Relaxed structures: Pd3Sn

Films of Pd3Sn with (100) faces were cut to different thicknesses. Each has the bulk's composition, and bare surfaces. The in-plane lattice was held at the bulk's, and all atoms relaxed.

The (100) surface of Pd3Sn (I4/mmm), 4.1 Å film, relaxed in r2SCAN:
8
Lattice="7.6244 0 0 0 4.098 0 0 0 15.0334" pbc="T T F"
Pd 3.812 2.049 6.384
Pd 1.752 0 6.526
Pd 5.873 0 6.526
Sn 0 2.049 6.743
Sn 3.812 0 8.29
Pd 2.061 2.049 8.507
Pd 5.564 2.049 8.507
Pd 0 0 8.649

The (100) surface of Pd3Sn (I4/mmm), 4.1 Å film, relaxed in PBEsol:
8
Lattice="7.5839 0 0 0 4.0668 0 0 0 15.0334" pbc="T T F"
Pd 3.792 2.033 6.423
Pd 1.77 0 6.536
Pd 5.814 0 6.536
Sn 0 2.033 6.699
Sn 3.792 0 8.334
Pd 2.022 2.033 8.498
Pd 5.562 2.033 8.498
Pd 0 0 8.61

The (100) surface of Pd3Sn (I4/mmm), 6.1 Å film, relaxed in r2SCAN:
12
Lattice="7.6244 0 0 0 4.098 0 0 0 17.0669" pbc="T T F"
Pd 1.83 0 6.548
Pd 5.794 0 6.548
Sn 0 2.049 6.484
Pd 3.812 2.049 6.583
Pd 0 0 8.533
Sn 3.812 0 8.533
Pd 1.872 2.049 8.533
Pd 5.752 2.049 8.533
Pd 1.83 0 10.519
Pd 5.794 0 10.519
Pd 3.812 2.049 10.484
Sn 0 2.049 10.583

The (100) surface of Pd3Sn (I4/mmm), 6.1 Å film, relaxed in PBEsol:
12
Lattice="7.5839 0 0 0 4.0668 0 0 0 17.0669" pbc="T T F"
Sn 0 2.033 6.488
Pd 1.831 0 6.567
Pd 5.753 0 6.567
Pd 3.792 2.033 6.602
Pd 0 0 8.533
Sn 3.792 0 8.533
Pd 1.855 2.033 8.533
Pd 5.728 2.033 8.533
Pd 1.831 0 10.5
Pd 5.753 0 10.5
Pd 3.792 2.033 10.465
Sn 0 2.033 10.579

The (100) surface of Pd3Sn (I4/mmm), 8.1 Å film, relaxed in r2SCAN:
16
Lattice="7.6244 0 0 0 4.098 0 0 0 19.1003" pbc="T T F"
Pd 1.785 0 6.521
Pd 5.84 0 6.521
Sn 0 2.049 6.501
Pd 3.812 2.049 6.589
Sn 3.812 0 8.416
Pd 1.849 2.049 8.547
Pd 5.776 2.049 8.547
Pd 0 0 8.621
Pd 3.812 2.049 10.48
Pd 1.963 0 10.553
Pd 5.661 0 10.553
Sn 0 2.049 10.684
Pd 0 0 12.512
Sn 3.812 0 12.599
Pd 2.028 2.049 12.579
Pd 5.597 2.049 12.579

The (100) surface of Pd3Sn (I4/mmm), 8.1 Å film, relaxed in PBEsol:
16
Lattice="7.5839 0 0 0 4.0668 0 0 0 19.1003" pbc="T T F"
Pd 1.792 0 6.549
Pd 5.792 0 6.549
Sn 0 2.033 6.51
Pd 3.792 2.033 6.609
Sn 3.792 0 8.439
Pd 0 0 8.612
Pd 1.843 2.033 8.557
Pd 5.741 2.033 8.557
Pd 1.949 0 10.543
Pd 5.635 0 10.543
Pd 3.792 2.033 10.488
Sn 0 2.033 10.662
Pd 0 0 12.492
Sn 3.792 0 12.59
Pd 2 2.033 12.552
Pd 5.584 2.033 12.552
